Relaxed structures: BaFBr

The amount of Te in BaFBr was varied, by putting it in place of one Br atom in cells of 24 and 12 atoms. In each cell the atoms and the lattice relaxed.

BaFBr (P4/nmm), relaxed in r2SCAN+rVV10 (VASP):
{"group": "P4/nmm", "origin": 2, "cell": {"a": 4.498, "c": 7.388}, "sites": [["Ba", "2c", 0.25, 0.25, 0.8088], ["Br", "2c", 0.25, 0.25, 0.3493], ["F", "2a", 0.25, 0.75, 0]]}

Te substituting for Br in BaFBr (P4/nmm), 12.5% Te, spin-polarized, relaxed in PBEsol (VASP):
{"group": "I4mm", "cell": {"a": 8.93, "c": 15.004}, "sites": [["Ba", "2a", 0, 0, 0.1632], ["Ba", "2a", 0, 0, 0.6556], ["Ba", "4b", 0, 0.5, 0.1519], ["Ba", "8c", 0.2488, 0.2488, 0.3435], ["Br", "2a", 0, 0, 0.4236], ["Br", "4b", 0, 0.5, 0.4254], ["Br", "8c", 0.2491, 0.2491, 0.5736], ["F", "8d", 0, 0.2517, 0.7486], ["F", "8d", 0, 0.2534, 0.2499], ["Te", "2a", 0, 0, 0.9408]]}

Te substituting for Br in BaFBr (P4/nmm), 12.5% Te, spin-polarized, relaxed in r2SCAN+rVV10 (VASP):
{"group": "I4mm", "cell": {"a": 9.029, "c": 14.99}, "sites": [["Ba", "2a", 0, 0, 0.1626], ["Ba", "2a", 0, 0, 0.6566], ["Ba", "4b", 0, 0.5, 0.1524], ["Ba", "8c", 0.2481, 0.2481, 0.3429], ["Br", "2a", 0, 0, 0.4227], ["Br", "4b", 0, 0.5, 0.424], ["Br", "8c", 0.2484, 0.2484, 0.5755], ["F", "8d", 0, 0.2524, 0.7489], ["F", "8d", 0, 0.2528, 0.2497], ["Te", "2a", 0, 0, 0.9375]]}

Te substituting for Br in BaFBr (P4/nmm), 25% Te, spin-polarized, relaxed in PBEsol (VASP):
12
Lattice="6.3421 0 0 0 0 6.3421 -3.1711 -7.5441 -3.1711" pbc="T T T"
Ba -1.586 -6.233 -1.586
Br 1.586 -4.859 -1.586
F 0.016 -7.523 0.016
F 3.155 -7.523 0.016
Ba 1.586 -6.07 1.586
Br -1.586 -4.859 1.586
Br 1.586 -2.59 1.586
Ba 4.757 -1.413 1.586
F 0.016 -7.523 3.155
F 3.155 -7.523 3.155
Te 4.757 -2.826 4.757
Ba 1.586 -1.413 4.757

Te substituting for Br in BaFBr (P4/nmm), 25% Te, spin-polarized, relaxed in r2SCAN+rVV10 (VASP):
12
Lattice="6.418 0 0 0 0 6.418 -3.209 -7.5504 -3.209" pbc="T T T"
Ba -1.604 -6.235 -1.604
Br 1.604 -4.899 -1.604
F 0.016 -7.529 0.016
F 3.193 -7.529 0.016
Ba 1.604 -6.083 1.604
Br -1.604 -4.899 1.604
Br 1.604 -2.571 1.604
Ba 4.813 -1.38 1.604
F 0.016 -7.529 3.193
F 3.193 -7.529 3.193
Te 4.813 -2.842 4.813
Ba 1.604 -1.38 4.813
